Relaxed structures: MnFePtNi

A uniaxial stress strained MnFePtNi along [001]. Positive strain is tensile. Indices refer to the conventional cell of the ordered crystal (Pmmm). On the tetragonal axes of the simpler crystal in which Mn and Fe aren't told apart, [001] is of the type <001>. The atoms and the rest of the lattice relaxed, so that the only stress is the imposed one.

MnFePtNi (Pmmm), -3% uniaxial strain along [001], spin-polarized, relaxed in PBEsol (VASP):
{"group": "Pmmm", "cell": {"a": 3.57, "b": 3.684, "c": 3.706}, "sites": [["Fe", "1a", 0, 0, 0], ["Mn", "1g", 0, 0.5, 0.5], ["Ni", "1d", 0.5, 0, 0.5], ["Pt", "1f", 0.5, 0.5, 0]]}

MnFePtNi (Pmmm), -1.5% uniaxial strain along [001], spin-polarized, relaxed in PBEsol (VASP):
{"group": "Pmmm", "cell": {"a": 3.625, "b": 3.66, "c": 3.682}, "sites": [["Fe", "1b", 0.5, 0, 0], ["Mn", "1h", 0.5, 0.5, 0.5], ["Ni", "1c", 0, 0, 0.5], ["Pt", "1e", 0, 0.5, 0]]}

MnFePtNi (Pmmm), +1.5% uniaxial strain along [001], spin-polarized, relaxed in PBEsol (VASP):
{"group": "Pmmm", "cell": {"a": 3.619, "b": 3.641, "c": 3.736}, "sites": [["Fe", "1a", 0, 0, 0], ["Mn", "1f", 0.5, 0.5, 0], ["Ni", "1g", 0, 0.5, 0.5], ["Pt", "1d", 0.5, 0, 0.5]]}

MnFePtNi (Pmmm), +3% uniaxial strain along [001], spin-polarized, relaxed in PBEsol (VASP):
{"group": "Pmmm", "cell": {"a": 3.602, "b": 3.623, "c": 3.791}, "sites": [["Fe", "1a", 0, 0, 0], ["Mn", "1f", 0.5, 0.5, 0], ["Ni", "1g", 0, 0.5, 0.5], ["Pt", "1d", 0.5, 0, 0.5]]}

MnFePtNi (Pmmm), +3% uniaxial strain along [001], other dimensions held, spin-polarized, relaxed in PBEsol (VASP):
{"group": "Pmmm", "cell": {"a": 3.639, "b": 3.661, "c": 3.791}, "sites": [["Fe", "1a", 0, 0, 0], ["Mn", "1f", 0.5, 0.5, 0], ["Ni", "1g", 0, 0.5, 0.5], ["Pt", "1d", 0.5, 0, 0.5]]}
